Computed properties of Pd3NiS8 (R-3m)

This crystal was modelled from Pt3NiSe8 (C2/m) by replacing Se by S, then replacing Pt by Pd.

Structure relaxed by HSE06+D3 in the program VASP. Also run on that structure: r2SCAN+rVV10 (VASP). Relaxed separately: r2SCAN+D3(BJ) (VASP) and rev-vdW-DF2 (VASP).

Computing times, on virtual CPUs of a shared AMD EPYC server
Method | k-points | One run
HSE06+D3 (VASP) | 3×3×3 | not given
rev-vdW-DF2 (VASP) | 6×6×6 | not given
r2SCAN+D3(BJ) (VASP) | 6×6×6 | not given
r2SCAN+rVV10 (VASP) | 6×6×6 | not given
PBEsol+DMFT (w2dynamics) | 6×6×6 | 13 min on 8 CPUs
One run is the wall time to compute the 12-atom cell from scratch, at fixed geometry with those k-points, plus any analysis of its bands, orbitals and charges, which differs between methods. Semilocal runs correct the energies, forces and stresses of HSE06+D3 (VASP) for a coarse k-mesh, and a single run's time leaves them out. DMFT's k-points and times are for primitive cells, which can have fewer atoms, and one run covers its bands and all the iterations of its loop.

The properties listed below are for a state with no moment on Ni. The formation energy's elemental references include the S8 molecule. HSE06+D3 (VASP): In tests on layered crystals, this functional mostly had a layer's own lattice within 1%, but put the layers 2 to 3% too far apart. The HSE06+D3 k-mesh is coarse, which can put its gap about 0.05 eV off. The density of states is a broadened average over interpolated bands, and can be 20% or more from the value at the Fermi level itself.

The crystal is trigonal (R-3m). Its primitive cell in fractional coordinates:
a, b, c = 6.873, 6.873, 6.815 Å; α, β, γ = 120.28°, 120.28°, 60°
Ni 0 0 0
S 0.2321 0.2321 0.218
S 0.7679 0.7679 0.782
S 0.2574 0.2574 0.7724
S 0.7426 0.7426 0.2276
S 0.7679 0.2461 0.782
S 0.2321 0.7539 0.218
S 0.7539 0.2321 0.218
S 0.2461 0.7679 0.782
Pd 0.5 0.5 0
Pd 0 0.5 0
Pd 0.5 0 0

Band gap (eV): HSE06+D3 gives 0.71, r2SCAN+D3(BJ) gives 0.13, r2SCAN+rVV10 gives 0.25, rev-vdW-DF2 gives 0.00
Formation energy (eV/atom): r2SCAN+D3(BJ) gives −0.312, rev-vdW-DF2 gives −0.312
Volume per atom (Å³): HSE06+D3 gives 18.89, r2SCAN+D3(BJ) gives 18.77, rev-vdW-DF2 gives 18.80
Density of states within 0.4 eV of E_F (states/eV per atom): rev-vdW-DF2 gives 0.24

Dynamical mean-field theory (PBEsol+DMFT in w2dynamics; U = 8.5 eV and J = 0.93 eV on Ni d; U = 5.1 eV and J = 0.7 eV on Pd d; a static U of 3 eV on S p) describes the paramagnet at 600 K. Such results depend on U and J, and some true Mott insulators stay metals. The paramagnet is a semimetal, or has a gap too narrow to survive at this temperature. It has no large unscreened d moment.